Crystal record: Ti3NbSi8 (Cm)

Ti3NbSi8 was derived from Ti3VSi8 (Cm; itself made from TiSi2 by substitution) by replacing V by Nb.

We optimised the atoms and lattice with plane-wave PBE, keeping the symmetry. For comparison we relaxed it with the machine-learned potential PET-OMat-S.

Computing times, on virtual CPUs of a shared Intel Xeon (Granite Rapids) server
Method | k-points | One run
PBE | 6×6×5 | 1.9 min on 1 CPU
r2SCAN | 6×6×5 | 74 s on 1 CPU
PET-OMat-S | n/a | under 1 s on 1 CPU
One run is the wall time to compute the 12-atom cell from scratch, at fixed geometry with those k-points, plus any analysis of its bands, orbitals and charges, which differs between methods.

The density of states is a broadened average over interpolated bands, and can be 20% or more from the value at the Fermi level itself.

The crystal is monoclinic (Cm). Its primitive cell in POSCAR format:
Ti3NbSi8
1.0
3.5467 -3.6015 0.0004
3.5467 3.6015 0.0004
-1.7725 0 6.8202
Si Ti Nb
8 3 1
Direct
0.5972 0.0964 0.8874
0.9039 0.9039 0.1238
0.7477 0.2508 0.497
0.7471 0.7471 0.4957
0.0964 0.5972 0.8874
0.4076 0.4076 0.1216
0.2508 0.7477 0.497
0.2507 0.2507 0.4956
0.4256 0.9277 0.2069
0.9277 0.4256 0.2069
0.5728 0.5728 0.7917
0.0724 0.0724 0.7892

Formation energy (eV/atom): PBE gives −0.529, PET-OMat-S gives −0.525
Volume per atom (Å³): PBE gives 14.52, PET-OMat-S gives 14.57
Bulk modulus (GPa): PET-OMat-S gives 136
Density of states within 0.4 eV of E_F (states/eV per atom): PBE gives 0.35

It has no band gap in PBE.

At 0 K, PET-OMat-S finds no imaginary vibration in a supercell of 48 atoms.